Relaxed structures: CaCu3

In CaCu3, one Ca atom in 8 was replaced by Cd or Hf. All runs used one cell of 32 atoms, in which the atoms and the lattice relaxed.

Cd substituting for Ca in CaCu3 (R-3m), 1 in 8, relaxed in r2SCAN (VASP):
{"group": "R-3m", "cell": {"a": 8.225, "c": 29.09}, "sites": [["Ca", "3b", 0, 0, 0.5], ["Ca", "9d", 0, 0.5, 0.5], ["Ca", "9e", 0, 0.5, 0], ["Cd", "3a", 0, 0, 0], ["Cu", "6c", 0, 0, 0.0933], ["Cu", "6c", 0, 0, 0.2571], ["Cu", "6c", 0, 0, 0.4029], ["Cu", "18h", 0.0025, 0.5012, 0.2458], ["Cu", "18h", 0.005, 0.5025, 0.9033], ["Cu", "18h", 0.0062, 0.5031, 0.5992]]}

Cd substituting for Ca in CaCu3 (R-3m), 1 in 8, relaxed in PBEsol (VASP):
{"group": "R-3m", "cell": {"a": 8.194, "c": 28.593}, "sites": [["Ca", "3b", 0, 0, 0.5], ["Ca", "9d", 0, 0.5, 0.5], ["Ca", "9e", 0, 0.5, 0], ["Cd", "3a", 0, 0, 0], ["Cu", "6c", 0, 0, 0.0942], ["Cu", "6c", 0, 0, 0.2572], ["Cu", "6c", 0, 0, 0.4023], ["Cu", "18h", 0.0024, 0.5012, 0.246], ["Cu", "18h", 0.0052, 0.5026, 0.9027], ["Cu", "18h", 0.0067, 0.5033, 0.6002]]}

Hf substituting for Ca in CaCu3 (R-3m), 1 in 8, relaxed in r2SCAN (VASP):
{"group": "R-3m", "cell": {"a": 8.243, "c": 28.372}, "sites": [["Ca", "3b", 0, 0, 0.5], ["Ca", "9d", 0, 0.5, 0.5], ["Ca", "9e", 0, 0.5, 0], ["Cu", "6c", 0, 0, 0.0935], ["Cu", "6c", 0, 0, 0.2467], ["Cu", "6c", 0, 0, 0.4029], ["Cu", "18h", 0.0014, 0.5007, 0.0973], ["Cu", "18h", 0.0015, 0.5008, 0.7424], ["Cu", "18h", 0.0016, 0.5008, 0.6024], ["Hf", "3a", 0, 0, 0]]}

Hf substituting for Ca in CaCu3 (R-3m), 1 in 8, relaxed in PBEsol (VASP):
{"group": "R-3m", "cell": {"a": 8.212, "c": 27.899}, "sites": [["Ca", "3b", 0, 0, 0.5], ["Ca", "9d", 0, 0.5, 0.5], ["Ca", "9e", 0, 0.5, 0], ["Cu", "6c", 0, 0, 0.0946], ["Cu", "6c", 0, 0, 0.2464], ["Cu", "6c", 0, 0, 0.402], ["Cu", "18h", 0.001, 0.5005, 0.603], ["Cu", "18h", 0.0019, 0.5009, 0.7418], ["Cu", "18h", 0.002, 0.501, 0.098], ["Hf", "3a", 0, 0, 0]]}
